Computed properties of ZnGeTe3 (Pm)

This crystal was modelled from MgGeTe3 (Pm; itself made from Sb2Se3 by substitution) by replacing Mg by Zn.

PBEsol: plane-wave DFT (VASP), gave the structure
HSE06: hybrid DFT (VASP), at the PBEsol geometry
PET-OMAD-S: machine-learned potential, relaxed for itself

Computing times, on virtual CPUs of a shared server
Method | k-points | One run
PBEsol (VASP) | 2×5×2 | 3 min on 6 CPUs
revTPSS (VASP) | 2×5×2 | 5.9 min on 8 CPUs
HSE06 (VASP) | 1×3×1 | 7.2 min on 2 CPUs
PET-OMAD-S | n/a | under 1 s on 1 CPU
One run is the wall time to compute the 20-atom cell from scratch, at fixed geometry with those k-points, plus any analysis of its bands, orbitals and charges, which differs between methods.

A machine-learned potential finds that this structure, once disturbed, distorts and gains at least 8 meV per atom. The HSE06 k-mesh misses a band edge, which was reached by a step of 0.40 eV along the PBEsol bands. Spin-orbit coupling is left out of the properties listed below, though the crystal holds Te.

The crystal is monoclinic (Pm). Its primitive cell in fractional coordinates:
a, b, c = 9.702, 4.156, 13.654 Å; α, β, γ = 90°, 89.15°, 90°
Zn 0.0593 0 0.1132
Zn 0.6528 0 0.9998
Zn 0.848 0 0.4974
Zn 0.1521 0.5 0.5082
Ge 0.9661 0.5 0.8561
Ge 0.5342 0.5 0.3602
Ge 0.4788 0 0.6418
Ge 0.3291 0.5 0.0251
Te 0.1684 0 0.9363
Te 0.8258 0.5 0.0315
Te 0.6764 0.5 0.5349
Te 0.3241 0 0.4732
Te 0.1493 0.5 0.2149
Te 0.8104 0 0.7663
Te 0.6924 0 0.2744
Te 0.3294 0.5 0.7349
Te 0.0431 0 0.6331
Te 0.9531 0.5 0.3749
Te 0.539 0.5 0.8799
Te 0.4681 0 0.1439

Property | PBEsol | HSE06 | PET-OMAD-S
Band gap (eV) | 0.00 | 0.32 | n/a
Formation energy (eV/atom) | −0.053 | n/a | −0.073
Volume per atom (Å³) | 27.52 | n/a | 27.61

It has no band gap in PBEsol.

At 0 K, PET-OMAD-S finds it unstable, with imaginary vibration at the zone centre (down to 27i cm⁻¹).